Relaxed structures: SiC

A uniaxial stress strained SiC along [1-100]. Positive strain is tensile. The atoms and the rest of the lattice relaxed, so that the only stress is the imposed one.

SiC (R3m), -1% uniaxial strain along [1-100], relaxed in PBEsol (VASP):
{"group": "Cm", "cell": {"a": 5.283, "b": 3.088, "c": 17.734, "beta": 95.73}, "sites": [["C", "2a", 0.0358, 0, 0.1071], ["C", "2a", 0.1108, 0.5, 0.8216], ["C", "2a", 0.2273, 0, 0.6784], ["C", "2a", 0.2482, 0.5, 0.2498], ["C", "2a", 0.3232, 0, 0.9643], ["C", "2a", 0.3441, 0.5, 0.5357], ["C", "2a", 0.4608, 0, 0.393], ["Si", "2a", 0.0007, 0, 0], ["Si", "2a", 0.0739, 0.5, 0.7144], ["Si", "2a", 0.1906, 0, 0.5714], ["Si", "2a", 0.2132, 0.5, 0.1428], ["Si", "2a", 0.2882, 0, 0.8573], ["Si", "2a", 0.3073, 0.5, 0.4287], ["Si", "2a", 0.4258, 0, 0.2857]]}

SiC (R3m), -2% uniaxial strain along [1-100], relaxed in PBEsol (VASP):
{"group": "Cm", "cell": {"a": 5.229, "b": 3.096, "c": 17.746, "beta": 95.71}, "sites": [["C", "2a", 0.0431, 0.5, 0.6071], ["C", "2a", 0.1572, 0, 0.4644], ["C", "2a", 0.1748, 0.5, 0.0358], ["C", "2a", 0.2536, 0, 0.7503], ["C", "2a", 0.2714, 0.5, 0.3217], ["C", "2a", 0.3852, 0, 0.1784], ["C", "2a", 0.4642, 0.5, 0.893], ["Si", "2a", 0.0773, 0.5, 0.7142], ["Si", "2a", 0.1951, 0, 0.5713], ["Si", "2a", 0.2091, 0.5, 0.1426], ["Si", "2a", 0.2879, 0, 0.8572], ["Si", "2a", 0.3093, 0.5, 0.4285], ["Si", "2a", 0.4234, 0, 0.2856], ["Si", "2a", 0.4985, 0.5, 0.9999]]}

SiC (R3m), -3% uniaxial strain along [1-100], relaxed in PBEsol (VASP):
{"group": "Cm", "cell": {"a": 5.176, "b": 3.105, "c": 17.757, "beta": 95.69}, "sites": [["C", "2a", 0.0359, 0, 0.1069], ["C", "2a", 0.1191, 0.5, 0.8215], ["C", "2a", 0.23, 0, 0.6782], ["C", "2a", 0.2443, 0.5, 0.2496], ["C", "2a", 0.3274, 0, 0.9641], ["C", "2a", 0.3414, 0.5, 0.5355], ["C", "2a", 0.4527, 0, 0.3929], ["Si", "2a", 0.0023, 0, 0.0002], ["Si", "2a", 0.0796, 0.5, 0.7145], ["Si", "2a", 0.1909, 0, 0.5715], ["Si", "2a", 0.2109, 0.5, 0.1429], ["Si", "2a", 0.2939, 0, 0.8574], ["Si", "2a", 0.3023, 0.5, 0.4288], ["Si", "2a", 0.4194, 0, 0.2859]]}

SiC (R3m), -3% uniaxial strain along [1-100], other dimensions held, relaxed in PBEsol (VASP):
{"group": "Cm", "cell": {"a": 5.176, "b": 3.081, "c": 17.716, "beta": 95.59}, "sites": [["C", "2a", 0.0359, 0, 0.1069], ["C", "2a", 0.1168, 0.5, 0.8214], ["C", "2a", 0.2293, 0, 0.6782], ["C", "2a", 0.2454, 0.5, 0.2496], ["C", "2a", 0.3263, 0, 0.9641], ["C", "2a", 0.3422, 0.5, 0.5355], ["C", "2a", 0.455, 0, 0.3928], ["Si", "2a", 0.0018, 0, 0.0002], ["Si", "2a", 0.078, 0.5, 0.7145], ["Si", "2a", 0.1908, 0, 0.5716], ["Si", "2a", 0.2114, 0.5, 0.1429], ["Si", "2a", 0.2922, 0, 0.8575], ["Si", "2a", 0.3037, 0.5, 0.4288], ["Si", "2a", 0.4211, 0, 0.2859]]}
